Relaxed structures: ZrPd14Au

One point defect at a time was put into ZrPd14Au: Pd vacancy (site 5 of 5); Au-on-Pd antisite (site 5 of 5); C interstitial. The perfect cell has 32 atoms. Its lattice was held, and the atoms relaxed.

ZrPd14Au (P4/mmm), relaxed in r2SCAN+SOC:
{"group": "P4/mmm", "cell": {"a": 5.588, "c": 7.864}, "sites": [["Au", "1c", 0.5, 0.5, 0], ["Pd", "1b", 0, 0, 0.5], ["Pd", "1d", 0.5, 0.5, 0.5], ["Pd", "2e", 0, 0.5, 0.5], ["Pd", "2f", 0, 0.5, 0], ["Pd", "8r", 0.2482, 0.2482, 0.2504], ["Zr", "1a", 0, 0, 0]]}

A neutral Pd vacancy (site 5 of 5) in ZrPd14Au (P4/mmm), 32-atom cell, relaxed in r2SCAN:
31
Lattice="-5.5904 5.5904 0 -5.5904 -5.5904 0 0 -5.5904 7.8624" pbc="T T T"
Zr -5.562 -5.562 0.036
Au -8.382 -2.791 0.009
Pd -5.579 -2.823 0.012
Au -2.831 -2.831 0.046
Pd -8.414 0.011 0.012
Zr -5.587 0.003 0.01
Pd -2.786 -0.012 0.018
Pd -5.603 2.805 0.018
Pd -6.917 -4.207 1.964
Pd -6.978 -1.387 1.959
Pd -4.215 -1.419 1.97
Pd -1.394 -1.394 1.979
Pd -9.797 -1.327 1.964
Pd -7.009 1.376 1.97
Pd -4.204 1.386 1.969
Pd -5.566 -5.566 3.911
Pd -2.822 -5.571 3.906
Pd -8.369 -2.779 3.922
Pd -5.571 -2.822 3.906
Pd -2.829 -2.829 3.896
Pd -5.602 -0.011 3.92
Pd -2.787 -0.002 3.913
Pd -5.593 2.803 3.913
Pd -6.978 -6.978 5.876
Pd -4.199 -6.978 5.901
Pd -9.791 -4.201 5.874
Pd -6.978 -4.199 5.901
Pd -4.202 -4.202 5.904
Pd -1.387 -4.203 5.889
Pd -6.967 -1.377 5.915
Pd -4.203 -1.387 5.889

A neutral Pd vacancy (site 5 of 5) in ZrPd14Au (P4/mmm), 32-atom cell, relaxed in PBEsol:
31
Lattice="-5.5383 5.5383 0 -5.5383 -5.5383 0 0 -5.5383 7.8127" pbc="T T T"
Zr -5.504 -5.504 0.043
Au -8.305 -2.767 0.007
Pd -5.532 -2.788 0.011
Au -2.805 -2.805 0.045
Pd -8.327 0.006 0.011
Zr -5.534 0.004 0.006
Pd -2.759 -0.013 0.015
Pd -5.552 2.78 0.015
Pd -6.864 -4.162 1.959
Pd -6.915 -1.376 1.957
Pd -4.171 -1.409 1.965
Pd -1.382 -1.382 1.972
Pd -9.7 -1.326 1.959
Pd -6.947 1.367 1.965
Pd -4.163 1.375 1.961
Pd -5.516 -5.516 3.885
Pd -2.794 -5.52 3.883
Pd -8.294 -2.755 3.899
Pd -5.52 -2.794 3.883
Pd -2.801 -2.801 3.872
Pd -5.548 -0.009 3.897
Pd -2.763 -0.002 3.89
Pd -5.541 2.775 3.89
Pd -6.917 -6.917 5.831
Pd -9.698 -4.16 5.836
Pd -1.376 -4.162 5.846
Pd -4.162 -1.376 5.846
Pd -4.157 -6.916 5.856
Pd -6.916 -4.157 5.856
Pd -4.16 -4.16 5.856
Pd -6.905 -1.367 5.87

A neutral Au-on-Pd antisite (site 5 of 5) in ZrPd14Au (P4/mmm), 32-atom cell, relaxed in r2SCAN:
32
Lattice="-5.5904 5.5904 0 -5.5904 -5.5904 0 0 -5.5904 7.8624" pbc="T T T"
Zr -5.597 -0.007 0.001
Pd -6.981 -4.208 1.966
Au -4.187 -4.187 2.012
Pd -9.798 -1.39 1.966
Pd -6.977 -1.386 1.965
Pd -4.204 -1.369 1.971
Pd -1.385 -1.385 1.966
Pd -6.959 1.386 1.971
Pd -4.2 1.39 1.967
Pd -8.384 -5.589 3.929
Pd -5.6 -5.6 3.946
Pd -11.179 -2.794 3.929
Pd -8.388 -2.798 3.927
Pd -5.604 -2.784 3.945
Pd -2.783 -2.783 3.946
Pd -8.375 -0.014 3.945
Pd -5.588 0.003 3.931
Pd -6.976 -6.976 5.898
Pd -4.208 -6.98 5.894
Pd -9.793 -4.203 5.885
Pd -6.98 -4.208 5.894
Pd -4.205 -4.205 5.893
Pd -1.384 -4.204 5.892
Pd -6.981 -1.39 5.89
Pd -4.204 -1.384 5.892
Zr -5.621 -0.03 7.816
Au -8.383 -8.383 7.86
Pd -5.587 -8.395 7.858
Pd -8.395 -5.587 7.858
Pd -2.8 -5.584 7.861
Au -8.375 -2.784 7.852
Pd -5.584 -2.8 7.861

A neutral Au-on-Pd antisite (site 5 of 5) in ZrPd14Au (P4/mmm), 32-atom cell, relaxed in PBEsol:
32
Lattice="-5.5383 5.5383 0 -5.5383 -5.5383 0 0 -5.5383 7.8127" pbc="T T T"
Zr -5.544 -0.005 0
Pd -6.921 -4.166 1.96
Au -4.149 -4.149 1.996
Pd -9.704 -1.382 1.96
Pd -6.915 -1.376 1.96
Pd -4.162 -1.358 1.964
Pd -1.375 -1.375 1.961
Pd -6.897 1.376 1.964
Pd -4.159 1.38 1.961
Pd -8.307 -5.537 3.905
Pd -5.547 -5.547 3.921
Pd -11.075 -2.768 3.905
Pd -8.31 -2.771 3.904
Pd -5.55 -2.759 3.92
Pd -2.758 -2.758 3.92
Pd -8.297 -0.012 3.92
Pd -5.536 0.002 3.907
Pd -9.7 -4.161 5.844
Pd -4.163 -4.163 5.848
Pd -1.374 -4.162 5.849
Pd -6.917 -1.379 5.848
Pd -4.162 -1.374 5.849
Pd -6.914 -6.914 5.854
Pd -4.165 -6.917 5.851
Pd -6.917 -4.165 5.851
Au -8.306 -8.306 7.81
Pd -5.537 -8.314 7.808
Pd -8.314 -5.537 7.808
Pd -2.773 -5.533 7.811
Au -8.297 -2.759 7.803
Pd -5.533 -2.773 7.811
Zr -5.565 -0.026 7.774

A neutral C interstitial in ZrPd14Au (P4/mmm), 32-atom cell, relaxed in r2SCAN:
{"group": "Fmm2", "cell": {"a": 11.181, "b": 11.181, "c": 15.725}, "sites": [["Au", "8d", 0.2475, 0, 0.2497], ["C", "4a", 0, 0, 0.6204], ["Pd", "4a", 0, 0, 0.2497], ["Pd", "4a", 0, 0, 0.4946], ["Pd", "4a", 0, 0, 0.7507], ["Pd", "4a", 0, 0, 0.9992], ["Pd", "8b", 0.25, 0.25, 0.2491], ["Pd", "8b", 0.25, 0.25, 0.4984], ["Pd", "8c", 0, 0.246, 0.9971], ["Pd", "8d", 0.2453, 0, 0.9977], ["Pd", "16e", 0.1229, 0.1259, 0.1241], ["Pd", "16e", 0.1239, 0.1258, 0.8732], ["Pd", "16e", 0.1251, 0.1268, 0.3746], ["Pd", "16e", 0.1271, 0.1285, 0.6225], ["Zr", "8c", 0, 0.2439, 0.2528]]}

A neutral C interstitial in ZrPd14Au (P4/mmm), 32-atom cell, relaxed in PBEsol:
{"group": "Fmm2", "cell": {"a": 11.077, "b": 11.077, "c": 15.625}, "sites": [["Au", "8d", 0.2476, 0, 0.2497], ["C", "4a", 0, 0, 0.6211], ["Pd", "4a", 0, 0, 0.2495], ["Pd", "4a", 0, 0, 0.4947], ["Pd", "4a", 0, 0, 0.7511], ["Pd", "4a", 0, 0, 0.999], ["Pd", "8b", 0.25, 0.25, 0.2492], ["Pd", "8b", 0.25, 0.25, 0.4983], ["Pd", "8c", 0, 0.2464, 0.9972], ["Pd", "8d", 0.246, 0, 0.9977], ["Pd", "16e", 0.1232, 0.1254, 0.1236], ["Pd", "16e", 0.1242, 0.1257, 0.8738], ["Pd", "16e", 0.1252, 0.1265, 0.3748], ["Pd", "16e", 0.1276, 0.1286, 0.6224], ["Zr", "8c", 0, 0.2446, 0.2521]]}

A neutral C interstitial in ZrPd14Au (P4/mmm), 32-atom cell, relaxed in r2SCAN+SOC:
{"group": "Fmm2", "cell": {"a": 11.175, "b": 11.175, "c": 15.728}, "sites": [["Au", "8d", 0.2475, 0, 0.2498], ["C", "4a", 0, 0, 0.6203], ["Pd", "4a", 0, 0, 0.2494], ["Pd", "4a", 0, 0, 0.4945], ["Pd", "4a", 0, 0, 0.7507], ["Pd", "4a", 0, 0, 0.9994], ["Pd", "8b", 0.25, 0.25, 0.2491], ["Pd", "8b", 0.25, 0.25, 0.4985], ["Pd", "8c", 0, 0.2462, 0.9972], ["Pd", "8d", 0.2455, 0, 0.9977], ["Pd", "16e", 0.1232, 0.1259, 0.1241], ["Pd", "16e", 0.1239, 0.1258, 0.8733], ["Pd", "16e", 0.1251, 0.1267, 0.3745], ["Pd", "16e", 0.1271, 0.1284, 0.6226], ["Zr", "8c", 0, 0.2441, 0.2528]]}
